Computed properties of Ba2Pt4GeSb3 (P-4m2)

The starting structure is a calculated one from the Alexandria database (agm004507284).

r2SCAN: meta-GGA DFT (VASP), gave the structure
PBEsol: plane-wave DFT (GPAW), relaxed for itself
MACE-MPA-0: machine-learned potential, relaxed for itself

Computing times, on virtual CPUs of a shared Intel Xeon server
Method | k-points | One run
r2SCAN (VASP) | 7×7×3 | not given
r2SCAN (GPAW) | 7×7×3 | 8.3 min on 8 CPUs
PBEsol (GPAW) | 7×7×3 | 1.8 min on 4 CPUs
LAK (VASP) | 7×7×3 | not given
OFR2 (VASP) | 7×7×3 | not given
MACE-MPA-0 | n/a | under 1 s on 1 CPU
One run is the wall time to compute the 10-atom cell from scratch, at fixed geometry with those k-points, plus any analysis of its bands, orbitals and charges, which differs between methods.

A machine-learned potential finds that this structure, once disturbed, distorts and gains at least 10 meV per atom. The density of states is a broadened average over interpolated bands, and can be 20% or more from the value at the Fermi level itself. The k-mesh alone can make changes of about 3% in the density of states, so its trend here is hardly resolved.

{"space_group": "P-4m2 (No. 115)", "abc_angstrom": [4.711, 4.711, 10.568], "angles": [90, 90, 90], "sites": [["Ge", "1c", 0.5, 0.5, 0.5], ["Sb", "1d", 0, 0, 0.5], ["Sb", "2g", 0.5, 0, 0.1262], ["Ba", "2g", 0, 0.5, 0.2518], ["Pt", "1a", 0, 0, 0], ["Pt", "1b", 0.5, 0.5, 0], ["Pt", "2g", 0.5, 0, 0.3859]]}

At 0 K, MACE-MPA-0 finds it unstable, with imaginary vibration at the zone centre (down to 50i cm⁻¹).

Property | Method and value
Formation energy (eV/atom) | r2SCAN gives −0.877, PBEsol gives −0.793, MACE-MPA-0 gives −0.796
Volume per atom (Å³) | r2SCAN gives 23.45, PBEsol gives 22.86, MACE-MPA-0 gives 23.95
Density of states at E_F (states/eV per atom) | r2SCAN gives 0.53, PBEsol gives 0.56

It has no band gap in r2SCAN. With 9×9×4 k-points in place of 7×7×3, r2SCAN gives a density of states at E_F of 0.47 states/eV per atom.